Relaxed structures: Mg4ZnCdO6

In Mg4ZnCdO6, every O atom was replaced by S or Se. Each began in the structure of Mg4ZnCdO6, and the atoms and the lattice relaxed within its symmetry.

Mg4ZnCdS6 (C2), relaxed in PBEsol (VASP):
{"group": "C2", "cell": {"a": 6.368, "b": 11.021, "c": 6.379, "beta": 109.63}, "sites": [["Cd", "2b", 0, 0.416, 0.5], ["Mg", "2a", 0, 0.2521, 0], ["Mg", "2a", 0, 0.917, 0], ["Mg", "2b", 0, 0.0839, 0.5], ["Mg", "2b", 0, 0.7486, 0.5], ["S", "4c", 0.241, 0.7439, 0.2438], ["S", "4c", 0.2481, 0.0867, 0.2429], ["S", "4c", 0.2484, 0.9192, 0.758], ["Zn", "2a", 0, 0.5827, 0]]}

Mg4ZnCdS6 (C2), relaxed in r2SCAN (VASP):
{"group": "C2", "cell": {"a": 6.405, "b": 11.076, "c": 6.41, "beta": 109.67}, "sites": [["Cd", "2b", 0, 0.4166, 0.5], ["Mg", "2a", 0, 0.2519, 0], ["Mg", "2a", 0, 0.9171, 0], ["Mg", "2b", 0, 0.0837, 0.5], ["Mg", "2b", 0, 0.7482, 0.5], ["S", "4c", 0.2411, 0.7439, 0.2443], ["S", "4c", 0.2461, 0.0872, 0.244], ["S", "4c", 0.2471, 0.9185, 0.7584], ["Zn", "2a", 0, 0.5833, 0]]}

Mg4ZnCdSe6 (C2), relaxed in PBEsol (VASP):
{"group": "C2", "cell": {"a": 6.685, "b": 11.576, "c": 6.695, "beta": 109.58}, "sites": [["Cd", "2b", 0, 0.4154, 0.5], ["Mg", "2a", 0, 0.2521, 0], ["Mg", "2a", 0, 0.9171, 0], ["Mg", "2b", 0, 0.0841, 0.5], ["Mg", "2b", 0, 0.749, 0.5], ["Se", "4c", 0.2417, 0.7443, 0.244], ["Se", "4c", 0.2494, 0.586, 0.7576], ["Se", "4c", 0.2498, 0.9198, 0.7568], ["Zn", "2a", 0, 0.582, 0]]}

Mg4ZnCdSe6 (C2), relaxed in r2SCAN (VASP):
{"group": "C2", "cell": {"a": 6.724, "b": 11.63, "c": 6.73, "beta": 109.64}, "sites": [["Cd", "2b", 0, 0.4163, 0.5], ["Mg", "2a", 0, 0.2521, 0], ["Mg", "2a", 0, 0.9171, 0], ["Mg", "2b", 0, 0.0842, 0.5], ["Mg", "2b", 0, 0.7482, 0.5], ["Se", "4c", 0.2415, 0.7445, 0.2445], ["Se", "4c", 0.2478, 0.0866, 0.2437], ["Se", "4c", 0.2486, 0.9191, 0.7574], ["Zn", "2a", 0, 0.5819, 0]]}
